Relaxed structures: Ir3Ni

The outermost plane of Ir on both faces of a (100) film of Ir3Ni was replaced by Be, Ru or Pt. The film has 16 atoms in its cell. They relaxed, at the in-plane lattice that an earlier step gave it.

A (100) film of Ir3Ni, about 8 Å thick, relaxed in PBEsol:
16
Lattice="7.5546 0 0 0 3.7428 0 0 0 18.618" pbc="T T F"
Ir 1.819 0 6.556
Ir 5.735 0 6.556
Ir 0 1.871 6.629
Ni 3.777 1.871 6.598
Ir 3.777 0 8.31
Ni 0 0 8.412
Ir 1.906 1.871 8.365
Ir 5.649 1.871 8.365
Ni 3.777 1.871 10.206
Ir 1.872 0 10.253
Ir 5.683 0 10.253
Ir 0 1.871 10.308
Ni 0 0 12.02
Ir 3.777 0 11.989
Ir 1.958 1.871 12.062
Ir 5.596 1.871 12.062

A (100) film of Ir3Ni, about 8 Å thick, relaxed in r2SCAN:
16
Lattice="7.5546 0 0 0 3.7428 0 0 0 18.618" pbc="T T F"
Ir 1.816 0 6.538
Ir 5.739 0 6.538
Ir 0 1.871 6.612
Ni 3.777 1.871 6.58
Ir 3.777 0 8.294
Ni 0 0 8.413
Ir 1.902 1.871 8.36
Ir 5.653 1.871 8.36
Ni 3.777 1.871 10.205
Ir 1.875 0 10.258
Ir 5.679 0 10.258
Ir 0 1.871 10.324
Ni 0 0 12.038
Ir 3.777 0 12.006
Ir 1.962 1.871 12.08
Ir 5.593 1.871 12.08

A (100) film of Ir3Ni, about 8 Å thick, with Be for the outermost Ir, relaxed in PBEsol:
16
Lattice="7.5546 0 0 0 3.7428 0 0 0 18.5054" pbc="T T F"
Ni 3.777 1.871 6.721
Be 1.895 0 7.033
Be 5.66 0 7.033
Be 0 1.871 7.124
Ir 1.859 1.871 8.242
Ir 5.696 1.871 8.242
Ni 0 0 8.3
Ir 3.777 0 8.361
Ir 0 1.871 10.144
Ni 3.777 1.871 10.205
Ir 1.918 0 10.263
Ir 5.636 0 10.263
Be 3.777 0 11.381
Be 1.882 1.871 11.473
Be 5.672 1.871 11.473
Ni 0 0 11.785

A (100) film of Ir3Ni, about 8 Å thick, with Be for the outermost Ir, relaxed in r2SCAN:
16
Lattice="7.5546 0 0 0 3.7428 0 0 0 18.5054" pbc="T T F"
Ni 3.777 1.871 6.712
Be 1.888 0 7.038
Be 5.666 0 7.038
Be 0 1.871 7.117
Ir 1.849 1.871 8.224
Ir 5.705 1.871 8.224
Ni 0 0 8.302
Ir 3.777 0 8.352
Ir 0 1.871 10.153
Ni 3.777 1.871 10.204
Ir 1.928 0 10.281
Ir 5.626 0 10.281
Be 3.777 0 11.388
Be 1.889 1.871 11.467
Be 5.666 1.871 11.467
Ni 0 0 11.794

A (100) film of Ir3Ni, about 8 Å thick, with Ru for the outermost Ir, relaxed in PBEsol:
16
Lattice="7.5546 0 0 0 3.7428 0 0 0 18.5054" pbc="T T F"
Ru 1.781 0 6.516
Ru 5.774 0 6.516
Ru 0 1.871 6.607
Ni 3.777 1.871 6.571
Ir 3.777 0 8.218
Ni 0 0 8.333
Ir 1.893 1.871 8.289
Ir 5.662 1.871 8.289
Ir 1.885 0 10.216
Ir 5.67 0 10.216
Ni 3.777 1.871 10.172
Ir 0 1.871 10.287
Ni 0 0 11.934
Ru 3.777 0 11.899
Ru 1.996 1.871 11.99
Ru 5.558 1.871 11.99

A (100) film of Ir3Ni, about 8 Å thick, with Ru for the outermost Ir, relaxed in r2SCAN:
16
Lattice="7.5546 0 0 0 3.7428 0 0 0 18.5054" pbc="T T F"
Ru 1.773 0 6.493
Ru 5.782 0 6.493
Ru 0 1.871 6.588
Ni 3.777 1.871 6.554
Ir 3.777 0 8.196
Ni 0 0 8.329
Ir 1.89 1.871 8.287
Ir 5.665 1.871 8.287
Ir 1.888 0 10.219
Ir 5.667 0 10.219
Ni 3.777 1.871 10.177
Ir 0 1.871 10.309
Ru 3.777 0 11.917
Ni 0 0 11.951
Ru 2.004 1.871 12.013
Ru 5.55 1.871 12.013

A (100) film of Ir3Ni, about 8 Å thick, with Pt for the outermost Ir, spin-polarized, relaxed in PBEsol:
16
Lattice="7.5546 0 0 0 3.7428 0 0 0 18.5054" pbc="T T F"
Pt 1.915 0 6.448
Pt 5.64 0 6.448
Pt 0 1.871 6.507
Ni 3.777 1.871 6.582
Ir 3.777 0 8.348
Ir 1.918 1.871 8.338
Ir 5.637 1.871 8.338
Ni 0 0 8.35
Ir 1.859 0 10.168
Ir 5.695 0 10.168
Ir 0 1.871 10.158
Ni 3.777 1.871 10.155
Ni 0 0 11.923
Pt 3.777 0 11.998
Pt 1.862 1.871 12.057
Pt 5.692 1.871 12.057

A (100) film of Ir3Ni, about 8 Å thick, with Pt for the outermost Ir, spin-polarized, relaxed in r2SCAN (doubtful):
16
Lattice="7.5546 0 0 0 3.7428 0 0 0 18.5054" pbc="T T F"
Pt 1.922 0 6.418
Pt 5.632 0 6.418
Pt 0 1.871 6.462
Ni 3.777 1.871 6.548
Ni 0 0 8.321
Ir 1.917 1.871 8.329
Ir 5.638 1.871 8.329
Ir 3.777 0 8.351
Ir 1.86 0 10.176
Ir 5.694 0 10.176
Ir 0 1.871 10.154
Ni 3.777 1.871 10.185
Ni 0 0 11.957
Pt 3.777 0 12.044
Pt 1.855 1.871 12.087
Pt 5.699 1.871 12.087
